Computed properties of K4CuCrS4 (I222)

The starting structure is that of K2MnS2 (Ibam), with Mn replaced by equal parts of Cu and Cr in one ordered arrangement.

Method
GPAW relaxed the cell in PBEsol, with GPAW's PBE PAW data sets, plane waves to 550 eV, Gaussian smearing of 0.1 eV. A copy was also relaxed with the machine-learned potential PET-OMat-S.

Computing times, on virtual CPUs of a shared server
Method | k-points | One run
PBEsol (GPAW) | 7×7×7 | 7.2 min on 8 CPUs
PET-OMat-S | n/a | under 1 s on 1 CPU
One run is the wall time to compute the 10-atom cell from scratch, at fixed geometry with those k-points, plus any analysis of its bands, orbitals and charges, which differs between methods.

The density of states is a broadened average over interpolated bands, and can be 20% or more from the value at the Fermi level itself. The formation energy's elemental references include the S8 molecule. The spins were started parallel, and another order may lie lower.

Structure
data_K4CuCrS4
_symmetry_space_group_name_H-M 'I222'
_symmetry_Int_Tables_number 23
_cell_length_a 5.995
_cell_length_b 6.575
_cell_length_c 12.646
_cell_angle_alpha 90
_cell_angle_beta 90
_cell_angle_gamma 90
loop_
_atom_site_label
_atom_site_fract_x
_atom_site_fract_y
_atom_site_fract_z
S1 0.2576 0.1796 0.1031
K1 0.2598 0.1655 0.3537
Cr1 0.5 0 0
Cu1 0 0 0

Properties
Property | PBEsol | PET-OMat-S
Formation energy (eV/atom) | −0.902 | −0.895
Spin moment per atom (μB) | 0.30 | n/a
Volume per atom (Å³) | 24.92 | 26.41
Bulk modulus (GPa) | n/a | 26
Density of states at E_F (states/eV per atom) | 0.49 | n/a
Highest phonon at Γ (cm⁻¹) | n/a | 325

It has no band gap in PBEsol, and the states at the Fermi level are mainly Cr d and S p.

Stability
At 0 K, local-orbital LDA in the program CP2K finds no imaginary vibration at the zone centre.